Crystal record: LiPd4CuAl2 (R-3m)

LiPd4CuAl2 was derived from LiPd4AgAl2 (R-3m; itself made from Pd2AgCd by substitution) by replacing Ag by Cu.

How was it computed?
We optimised the atoms and lattice with plane-wave PBEsol in Quantum ESPRESSO, keeping the symmetry. For comparison we relaxed it with the machine-learned potential PET-OMat-S.

Computing times, on virtual CPUs of a shared server
Method | k-points | One run
PBEsol (Quantum ESPRESSO) | 9×9×9 | 87 s on 8 CPUs
PET-OMat-S | n/a | under 1 s on 1 CPU
One run is the wall time to compute the 8-atom cell from scratch, at fixed geometry with those k-points, plus any analysis of its bands, orbitals and charges, which differs between methods.

The density of states is a broadened average over interpolated bands, and can be 20% or more from the value at the Fermi level itself.

What does the calculation predict?
Formation energy (eV/atom): PBEsol gives −0.721, PET-OMat-S gives −0.723
Volume per atom (Å³): PBEsol gives 13.31, PET-OMat-S gives 13.84
Density of states at E_F (states/eV per atom): PBEsol gives 0.41

It has no band gap in PBEsol.

What is known of its stability?
At 0 K, PET-OMat-S finds almost no stiffness against one strain.

Where are the atoms?
The crystal is trigonal (R-3m). Its primitive cell in POSCAR format:
LiPd4CuAl2
1.0
2.1102 -3.655 0
-2.1102 -3.655 0
0 2.4367 -6.9017
Li Al Pd Cu
1 2 4 1
Direct
0.5 0.5 0.5
0.7496 0.7496 0.2489
0.2504 0.2504 0.7511
0.3758 0.3758 0.1273
0.6242 0.6242 0.8727
0.8744 0.8744 0.6232
0.1256 0.1256 0.3768
0 0 0